Relaxed structures: Cs2NaInCl6

In Cs2NaInCl6, a fraction x of the Cl atoms was replaced by Br. Every composition used one cell of 10 atoms with 6 of these sites, and the atoms and the lattice relaxed.

Cs2NaInBr2Cl4 (I4/mmm), relaxed in PBEsol (our DFT code):
{"group": "I4/mmm", "cell": {"a": 7.449, "c": 11.052}, "sites": [["Br", "4e", 0, 0, 0.2588], ["Cl", "8h", 0.239, 0.239, 0.5], ["Cs", "4d", 0, 0.5, 0.25], ["In", "2b", 0, 0, 0.5], ["Na", "2a", 0, 0, 0]]}

Cs2NaInBr2Cl4 (I4/mmm), relaxed in r2SCAN+D3(BJ) (our DFT code):
{"group": "I4/mmm", "cell": {"a": 7.45, "c": 11.036}, "sites": [["Br", "4e", 0, 0, 0.258], ["Cl", "8h", 0.2396, 0.2396, 0.5], ["Cs", "4d", 0, 0.5, 0.25], ["In", "2b", 0, 0, 0.5], ["Na", "2a", 0, 0, 0]]}

Cs2NaInBr2Cl4 (I4/mmm), relaxed in LDA (CP2K):
{"group": "I4/mmm", "cell": {"a": 7.307, "c": 10.833}, "sites": [["Br", "4e", 0, 0, 0.2558], ["Cl", "8h", 0.2413, 0.2413, 0.5], ["Cs", "4d", 0, 0.5, 0.25], ["In", "2b", 0, 0, 0.5], ["Na", "2a", 0, 0, 0]]}

Cs2NaInBr3Cl3 (Fmm2), relaxed in PBEsol (our DFT code):
{"group": "Fmm2", "cell": {"a": 10.506, "b": 11.074, "c": 10.823}, "sites": [["Br", "4a", 0, 0, 0.7426], ["Br", "8c", 0, 0.2411, 0.4966], ["Cl", "4a", 0, 0, 0.2634], ["Cl", "8d", 0.2394, 0, 0.4957], ["Cs", "8b", 0.25, 0.25, 0.2499], ["In", "4a", 0, 0, 0.4969], ["Na", "4a", 0, 0, 0.0127]]}

Cs2NaInBr3Cl3 (Fmm2), relaxed in r2SCAN+D3(BJ) (our DFT code):
{"group": "Fmm2", "cell": {"a": 10.515, "b": 11.058, "c": 10.822}, "sites": [["Br", "4a", 0, 0, 0.7432], ["Br", "8c", 0, 0.2419, 0.497], ["Cl", "4a", 0, 0, 0.2627], ["Cl", "8d", 0.2398, 0, 0.4965], ["Cs", "8b", 0.25, 0.25, 0.249], ["In", "4a", 0, 0, 0.4969], ["Na", "4a", 0, 0, 0.0121]]}

Cs2NaInBr3Cl3 (Fmm2), relaxed in TM (VASP):
{"group": "Fmm2", "cell": {"a": 10.495, "b": 10.986, "c": 10.775}, "sites": [["Br", "4a", 0, 0, 0.2555], ["Br", "8c", 0, 0.2428, 0.5038], ["Cl", "4a", 0, 0, 0.7378], ["Cl", "8d", 0.2407, 0, 0.5039], ["Cs", "8b", 0.25, 0.25, 0.2518], ["In", "4a", 0, 0, 0.5024], ["Na", "4a", 0, 0, 0.9854]]}

Cs2NaInBr3Cl3 (Fmm2), relaxed in LDA (CP2K):
{"group": "Fmm2", "cell": {"a": 10.31, "b": 10.858, "c": 10.619}, "sites": [["Br", "4a", 0, 0, 0.2545], ["Br", "8c", 0, 0.2439, 0.5029], ["Cl", "4a", 0, 0, 0.7388], ["Cl", "8d", 0.2416, 0, 0.5047], ["Cs", "8b", 0.25, 0.25, 0.2504], ["In", "4a", 0, 0, 0.5031], ["Na", "4a", 0, 0, 0.9876]]}

Cs2NaInBr5Cl (I4mm), relaxed in PBEsol (our DFT code):
{"group": "I4mm", "cell": {"a": 7.835, "c": 10.798}, "sites": [["Br", "2a", 0, 0, 0.2566], ["Br", "8c", 0.241, 0.241, 0.5042], ["Cl", "2a", 0, 0, 0.7364], ["Cs", "4b", 0, 0.5, 0.2508], ["In", "2a", 0, 0, 0.5026], ["Na", "2a", 0, 0, 0.986]]}

Cs2NaInBr5Cl (I4mm), relaxed in r2SCAN+D3(BJ) (our DFT code):
{"group": "I4mm", "cell": {"a": 7.835, "c": 10.801}, "sites": [["Br", "2a", 0, 0, 0.2563], ["Br", "8c", 0.2416, 0.2416, 0.5035], ["Cl", "2a", 0, 0, 0.7371], ["Cs", "4b", 0, 0.5, 0.2514], ["In", "2a", 0, 0, 0.5028], ["Na", "2a", 0, 0, 0.987]]}

Cs2NaInBr5Cl (I4mm), relaxed in LDA (CP2K):
{"group": "I4mm", "cell": {"a": 7.689, "c": 10.6}, "sites": [["Br", "2a", 0, 0, 0.2541], ["Br", "8c", 0.2435, 0.2435, 0.5041], ["Cl", "2a", 0, 0, 0.7382], ["Cs", "4b", 0, 0.5, 0.2515], ["In", "2a", 0, 0, 0.5026], ["Na", "2a", 0, 0, 0.9856]]}

Cs2NaInBr6 (Fm-3m), relaxed in r2SCAN+D3(BJ) (our DFT code):
{"group": "Fm-3m", "cell": {"a": 11.08}, "sites": [["Br", "24e", 0, 0, 0.2585], ["Cs", "8c", 0.25, 0.25, 0.25], ["In", "4b", 0, 0, 0.5], ["Na", "4a", 0, 0, 0]]}

Cs2NaInBr6 (Fm-3m), relaxed in TM (VASP):
{"group": "Fm-3m", "cell": {"a": 11.029}, "sites": [["Br", "24e", 0, 0, 0.2577], ["Cs", "8c", 0.25, 0.25, 0.25], ["In", "4b", 0, 0, 0.5], ["Na", "4a", 0, 0, 0]]}

Cs2NaInBr6 (Fm-3m), relaxed in LDA (CP2K):
{"group": "Fm-3m", "cell": {"a": 10.875}, "sites": [["Br", "24e", 0, 0, 0.2566], ["Cs", "8c", 0.25, 0.25, 0.25], ["In", "4b", 0, 0, 0.5], ["Na", "4a", 0, 0, 0]]}
